Crystal record: Mg5Cd (C2/m)

The starting structure is that of Mg (P6_3/mmc), with 1/6 of the Mg replaced by Cd in one ordered arrangement.

Method
The geometry is from PBE (VASP, 450 eV cutoff) under symmetry constraints. Values from the machine-learned potential PET-OMAD-S follow a separate relaxation.

Computing times, on virtual CPUs of a shared server
Method | k-points | One run
PBE (VASP) | 7×7×3 | 3.4 min on 1 CPU
PET-OMAD-S | n/a | under 1 s on 1 CPU
One run is the wall time to compute the 12-atom cell from scratch, at fixed geometry with those k-points, plus any analysis of its bands, orbitals and charges, which differs between methods.

The density of states is a broadened average over interpolated bands, and can be 20% or more from the value at the Fermi level itself. PBE: This metal's shear constants change too much with the k-mesh or smearing to give.

Structure
The crystal is monoclinic (C2/m). Its primitive cell in extended XYZ format, in Å:
12
Lattice="2.7419 -4.7545 0.013 2.7419 4.7545 0.013 0.0492 0 10.2616" pbc="T T T"
Mg 0.941 1.576 6.427
Mg 4.592 -1.576 3.861
Mg 0.966 1.562 1.269
Mg 4.567 -1.562 9.019
Mg 0.941 -1.576 6.427
Mg 1.867 0 3.851
Mg 0.966 -1.562 1.269
Mg 3.666 0 6.437
Mg 4.592 1.576 3.861
Mg 4.567 1.562 9.019
Cd 1.84 0 8.956
Cd 3.693 0 1.331

Stability
At 0 K, PBE finds no imaginary vibration at the zone centre.

Properties
Property | PBE | PET-OMAD-S
Formation energy (eV/atom) | −0.044 | −0.046
Volume per atom (Å³) | 22.30 | 21.63
Bulk modulus (GPa) | 39 | 39
Density of states within 0.4 eV of E_F (states/eV per atom) | 0.35 | n/a
Highest phonon at Γ (cm⁻¹) | 254 | 255

It has no band gap in PBE. With 9×9×4 k-points in place of 7×7×3, PBE gives a density of states within 0.4 eV of E_F of 0.38 states/eV per atom.